Relaxed structures: Ge2SeTe

In Ge2SeTe, one Te atom in 7 was replaced by As, Br or Bi. All runs used one cell of 28 atoms, in which the atoms and the lattice relaxed.

Ge2SeTe (R3m), relaxed in r2SCAN (VASP):
{"group": "R3m", "cell": {"a": 4.059, "c": 21.611}, "sites": [["Ge", "3a", 0, 0, 0.0086], ["Ge", "3a", 0, 0, 0.5002], ["Se", "3a", 0, 0, 0.7335], ["Te", "3a", 0, 0, 0.2367]]}

Ge2SeTe (R3m), relaxed in LDA (GPAW):
{"group": "R3m", "cell": {"a": 4.011, "c": 19.995}, "sites": [["Ge", "3a", 0, 0, 0.5052], ["Ge", "3a", 0, 0, 0.9946], ["Se", "3a", 0, 0, 0.2612], ["Te", "3a", 0, 0, 0.76]]}

As substituting for Te in Ge2SeTe (R3m), 1 in 7, relaxed in r2SCAN (VASP):
{"group": "R3", "cell": {"a": 10.572, "c": 21.942}, "sites": [["As", "3a", 0, 0, 0.2393], ["Ge", "3a", 0, 0, 0.0076], ["Ge", "3a", 0, 0, 0.4998], ["Ge", "9b", 0.0431, 0.8267, 0.1732], ["Ge", "9b", 0.0505, 0.8097, 0.6749], ["Ge", "9b", 0.1435, 0.4271, 0.5], ["Ge", "9b", 0.1478, 0.4367, 0.0059], ["Se", "3a", 0, 0, 0.7327], ["Se", "9b", 0.0466, 0.8094, 0.3995], ["Se", "9b", 0.1399, 0.4281, 0.7323], ["Te", "9b", 0.0497, 0.81, 0.9026], ["Te", "9b", 0.1426, 0.4271, 0.2359]]}

As substituting for Te in Ge2SeTe (R3m), 1 in 7, relaxed in PBEsol (VASP):
{"group": "R3", "cell": {"a": 10.581, "c": 20.334}, "sites": [["As", "3a", 0, 0, 0.7576], ["Ge", "3a", 0, 0, 0.5058], ["Ge", "3a", 0, 0, 0.9948], ["Ge", "9b", 0.0432, 0.2271, 0.6637], ["Ge", "9b", 0.0494, 0.24, 0.1725], ["Ge", "9b", 0.1428, 0.7176, 0.9944], ["Ge", "9b", 0.1595, 0.7096, 0.4978], ["Se", "3a", 0, 0, 0.2627], ["Se", "9b", 0.044, 0.2386, 0.9296], ["Se", "9b", 0.142, 0.7126, 0.2618], ["Te", "9b", 0.0489, 0.239, 0.4276], ["Te", "9b", 0.1435, 0.7157, 0.7613]]}

As substituting for Te in Ge2SeTe (R3m), 1 in 7, relaxed in LDA (GPAW) (doubtful: it relaxed to a cell whose proportions differ from the given one's by over 8%):
{"group": "R3", "cell": {"a": 10.493, "c": 20.042}, "sites": [["As", "3a", 0, 0, 0.2426], ["Ge", "3a", 0, 0, 0.0048], ["Ge", "3a", 0, 0, 0.4938], ["Ge", "9b", 0.0428, 0.8256, 0.1682], ["Ge", "9b", 0.0511, 0.8095, 0.6718], ["Ge", "9b", 0.1428, 0.4266, 0.4938], ["Ge", "9b", 0.1496, 0.4398, 0.0024], ["Se", "3a", 0, 0, 0.738], ["Se", "9b", 0.046, 0.8086, 0.4055], ["Se", "9b", 0.1388, 0.4281, 0.7377], ["Te", "9b", 0.0489, 0.8101, 0.9058], ["Te", "9b", 0.1432, 0.4277, 0.2395]]}

Br substituting for Te in Ge2SeTe (R3m), 1 in 7, relaxed in r2SCAN (VASP):
{"group": "R3", "cell": {"a": 10.878, "c": 20.792}, "sites": [["Br", "3a", 0, 0, 0.7643], ["Ge", "3a", 0, 0, 0.5015], ["Ge", "3a", 0, 0, 0.9928], ["Ge", "9b", 0.046, 0.2388, 0.1668], ["Ge", "9b", 0.0627, 0.251, 0.6588], ["Ge", "9b", 0.1332, 0.7172, 0.5072], ["Ge", "9b", 0.1474, 0.717, 0.9915], ["Se", "3a", 0, 0, 0.2638], ["Se", "9b", 0.0423, 0.2346, 0.932], ["Se", "9b", 0.1233, 0.7037, 0.2607], ["Te", "9b", 0.0505, 0.2381, 0.4299], ["Te", "9b", 0.1429, 0.7161, 0.7613]]}

Br substituting for Te in Ge2SeTe (R3m), 1 in 7, relaxed in PBEsol (VASP):
{"group": "R3", "cell": {"a": 10.819, "c": 19.637}, "sites": [["Br", "3a", 0, 0, 0.2424], ["Ge", "3a", 0, 0, 0.0024], ["Ge", "3a", 0, 0, 0.4921], ["Ge", "9b", 0.0457, 0.8099, 0.6701], ["Ge", "9b", 0.0518, 0.8017, 0.1556], ["Ge", "9b", 0.1385, 0.4179, 0.003], ["Ge", "9b", 0.1407, 0.4293, 0.4916], ["Se", "3a", 0, 0, 0.7427], ["Se", "9b", 0.0433, 0.8031, 0.4105], ["Se", "9b", 0.1393, 0.4283, 0.7413], ["Te", "9b", 0.0472, 0.8096, 0.9099], ["Te", "9b", 0.1437, 0.429, 0.2426]]}

Bi substituting for Te in Ge2SeTe (R3m), 1 in 7, relaxed in r2SCAN (VASP):
{"group": "R3", "cell": {"a": 10.653, "c": 22.154}, "sites": [["Bi", "3a", 0, 0, 0.2411], ["Ge", "3a", 0, 0, 0.0095], ["Ge", "3a", 0, 0, 0.5014], ["Ge", "9b", 0.047, 0.8113, 0.1692], ["Ge", "9b", 0.0486, 0.809, 0.6752], ["Ge", "9b", 0.1415, 0.4291, 0.5007], ["Ge", "9b", 0.1462, 0.4333, 0.0085], ["Se", "3a", 0, 0, 0.732], ["Se", "9b", 0.0482, 0.811, 0.3995], ["Se", "9b", 0.1447, 0.4279, 0.7327], ["Te", "9b", 0.0455, 0.8083, 0.9018], ["Te", "9b", 0.1428, 0.4291, 0.2354]]}

Bi substituting for Te in Ge2SeTe (R3m), 1 in 7, relaxed in PBEsol (VASP) (doubtful: it relaxed to a cell whose proportions differ from the given one's by over 8%):
{"group": "R3", "cell": {"a": 10.655, "c": 20.505}, "sites": [["Bi", "3a", 0, 0, 0.2414], ["Ge", "3a", 0, 0, 0.0067], ["Ge", "3a", 0, 0, 0.4963], ["Ge", "9b", 0.0462, 0.8087, 0.163], ["Ge", "9b", 0.0482, 0.81, 0.6723], ["Ge", "9b", 0.1416, 0.4289, 0.4956], ["Ge", "9b", 0.1457, 0.4324, 0.0065], ["Se", "3a", 0, 0, 0.7373], ["Se", "9b", 0.0473, 0.8095, 0.405], ["Se", "9b", 0.1443, 0.4274, 0.7374], ["Te", "9b", 0.0464, 0.8088, 0.9053], ["Te", "9b", 0.1429, 0.4286, 0.2387]]}

Bi substituting for Te in Ge2SeTe (R3m), 1 in 7, relaxed in LDA (GPAW) (doubtful: it relaxed to a cell whose proportions differ from the given one's by over 8%):
{"group": "R3", "cell": {"a": 10.572, "c": 20.188}, "sites": [["Bi", "3a", 0, 0, 0.7585], ["Ge", "3a", 0, 0, 0.5042], ["Ge", "3a", 0, 0, 0.9936], ["Ge", "9b", 0.0465, 0.238, 0.1715], ["Ge", "9b", 0.0467, 0.2346, 0.6608], ["Ge", "9b", 0.1419, 0.7126, 0.5041], ["Ge", "9b", 0.1434, 0.7151, 0.9948], ["Se", "3a", 0, 0, 0.2621], ["Se", "9b", 0.05, 0.2391, 0.9286], ["Se", "9b", 0.1429, 0.7142, 0.2612], ["Te", "9b", 0.0478, 0.2381, 0.4276], ["Te", "9b", 0.1424, 0.7132, 0.7609]]}
